EuOs4Sb12 (Im-3)

The starting structure is Materials Project mp-640956.

Method
VASP relaxed the atoms and the lattice in PBE+U, with PBE PAW potentials (Sb, Eu, Os), a 520 eV cutoff, Gaussian smearing of 0.1 eV, U = 6 eV on Eu f and 4×4×4 k-points along the computed cell's own vectors. The spins are collinear and spin–orbit coupling is left out, so no moment has an orbital part. An atom's moment is the part within a sphere round it, so the atoms' moments needn't add up to the cell's.

Computing times, on virtual CPUs of a shared server
Method | k-points | Work | Runs | Total CPU time
PBE+U (VASP) | 4×4×4 | 1 cell of 17 atoms, relaxed | 2 | 31 min
A total includes any relaxation, mostly from another method's geometry, and further runs for band edges, spin states, other properties or references, whose cells and meshes can differ.

The PBE+U formation energy is against the pure elements, each relaxed by the same method, and has no fitted corrections. In a test on known compounds, such values lay typically 0.05 eV per atom from measured enthalpies, and over 0.18 in one case of ten. It doesn't show whether the crystal is stable against other compounds.

Structure
The crystal is cubic (Im-3). Its 17-atom cell in fractional coordinates:
a, b, c = 8.175, 8.175, 8.175 Å; α, β, γ = 109.47°, 109.47°, 109.47°
Sb 0.3404 0.1576 0.498
Sb 0.3404 0.8424 0.1827
Sb 0.6596 0.1576 0.8173
Sb 0.8173 0.6596 0.1576
Sb 0.1576 0.498 0.3404
Sb 0.502 0.6596 0.8424
Sb 0.8424 0.1827 0.3404
Sb 0.6596 0.8424 0.502
Sb 0.1827 0.3404 0.8424
Sb 0.1576 0.8173 0.6596
Sb 0.498 0.3404 0.1576
Sb 0.8424 0.502 0.6596
Eu 0 0 0
Os 0.5 0.5 0.5
Os 0 0.5 0
Os 0.5 0 0
Os 0 0 0.5

Spin moments in μB, in the same order of atoms:
PBE+U: −0.01 −0.01 −0.01 −0.01 −0.01 −0.01 −0.01 −0.01 −0.01 −0.01 −0.01 −0.01 6.74 −0.05 −0.05 −0.05 −0.05

Results
Net spin moment of the 17-atom cell: PBE+U gives 6.66 μB
Formation energy: PBE+U gives −0.146 eV/atom
Volume: PBE+U gives 24.74 Å³ per atom

In PBE+U the state given has parallel spins, and no gap or one of under 0.1 eV. Its spins started with sizes of 7 μB on Eu. The crystal was relaxed from a start with parallel spins. No other order was tried, so the true one is left open. The relaxation kept the symmetry of the atoms and their starting spins. Any distortions of under 0.02 Å were then averaged out.

Experiment
The measured lattice constant a is 9.3255 Å at 296 K (Bauer et al., 2004), while PBE+U gives 9.439 Å. The measured saturation moment per atom is 0.3529 μB at 2 K (Bauer et al., 2004; it includes the orbital moment), while PBE+U gives 0.39 μB.